Magnetic moments of Ca3Ti2VO9 (Cmcm)

The starting structure is that of BaTiO3 (C2221), with the Ti on one of its sites replaced by V, and Ba replaced by Ca.

Method
VASP relaxed the atoms and the lattice in PBE+U, with PBE PAW potentials (O, Ca_pv, Ti_pv, V_pv), a 520 eV cutoff, Gaussian smearing of 0.05 eV, U = 3.25 eV on V d and 5×5×2 k-points along the computed cell's own vectors. r2SCAN was run once at that geometry, with no U, from the same starting spins. The spins are collinear and spin–orbit coupling is left out, so no moment has an orbital part. An atom's moment is the part within a sphere round it, so the atoms' moments needn't add up to the cell's. In a test, such moments on V to Ni lay typically 0.2 to 0.4 μB from measured ordered moments. In a test, a search of spin orders like the one below ended with antiparallel spins for three in four known antiferromagnets, and with parallel ones for seven in eight ferromagnets.

Computing times, on virtual CPUs of a shared Intel Xeon server
Method | k-points | Work | Runs | Total CPU time
PBE+U (VASP) | 5×5×2 | 1 cell of 30 atoms, relaxed | 6 | 7.4 h
r2SCAN (VASP) | 5×5×2 | 1 cell of 30 atoms, fixed geometry | 1 | 2 h
A total includes any relaxation, mostly from another method's geometry, and further runs for band edges, spin states, other properties or references, whose cells and meshes can differ.

A machine-learned potential finds that the relaxed structure, once disturbed, distorts and gains about 41 meV per atom or more. The PBE+U formation energy is against the pure elements, each relaxed by the same method but with no U on V. It includes the fitted corrections of Wang et al. (2021) that the Materials Project uses: −0.687 eV for each O and −1.700 eV for each V. In a test on known compounds, such values lay typically 0.05 eV per atom from measured enthalpies, and over 0.18 in one case of ten. It doesn't show whether the crystal is stable against other compounds.

Structure
The crystal is orthorhombic (Cmcm). Its 30-atom cell in POSCAR format:
Ca3Ti2VO9
1.0
2.8059 -4.6761 0
2.8059 4.6761 0
0 0 13.4994
O Ca Ti V
18 6 4 2
Direct
0.2013 0.7987 0.9473
0.8058 0.7147 0.0958
0.5222 0.0241 0.25
0.8058 0.7147 0.4042
0.7987 0.2013 0.0527
0.1942 0.2853 0.5958
0.7147 0.8058 0.5958
0.9759 0.4778 0.25
0.502 0.498 0.75
0.2013 0.7987 0.5527
0.2853 0.1942 0.0958
0.498 0.502 0.25
0.7147 0.8058 0.9042
0.7987 0.2013 0.4473
0.2853 0.1942 0.4042
0.4778 0.9759 0.75
0.0241 0.5222 0.75
0.1942 0.2853 0.9042
0.3257 0.6743 0.3817
0.6743 0.3257 0.6183
0.6743 0.3257 0.8817
0.9854 0.0146 0.25
0.0146 0.9854 0.75
0.3257 0.6743 0.1183
0.3466 0.6534 0.6491
0.6534 0.3466 0.3509
0.3466 0.6534 0.8509
0.6534 0.3466 0.1491
0 0 0
0 0 0.5

Spin moments in μB, in the same order of atoms:
PBE+U: −0.01 −0.01 0.00 −0.01 −0.01 −0.01 −0.01 0.00 0.00 −0.01 −0.01 0.00 −0.01 −0.01 −0.01 0.00 0.00 −0.01 0.00 0.00 0.00 0.00 0.00 0.00 0.02 0.02 0.02 0.02 0.97 0.97
r2SCAN: −0.01 −0.01 0.00 −0.01 −0.01 −0.01 −0.01 0.00 0.00 −0.01 −0.01 0.00 −0.01 −0.01 −0.01 0.00 0.00 −0.01 0.00 0.00 0.00 0.00 0.00 0.00 0.04 0.04 0.04 0.04 0.94 0.94

Results
Net spin moment of the 30-atom cell: PBE+U gives 2.00 μB, r2SCAN gives 1.99 μB
Formation energy: PBE+U gives −3.275 eV/atom
Volume: PBE+U gives 11.81 Å³ per atom

In PBE+U the state given has parallel spins, and a gap at the computed k-points. Its spins started with sizes of 0.6 μB on Ti and 3 μB on V. The crystal was first relaxed from a start with parallel spins, and one other pattern of signs was then tried at that geometry. The first state is the one given. The other had antiparallel spins that cancel, and lay within 1 meV per atom of V of it, above or below. So small a difference leaves the true order open. The relaxation kept the symmetry of the atoms and their starting spins. Any distortions of under 0.02 Å were then averaged out. The crystal started in the space group C2221 and ended in Cmcm.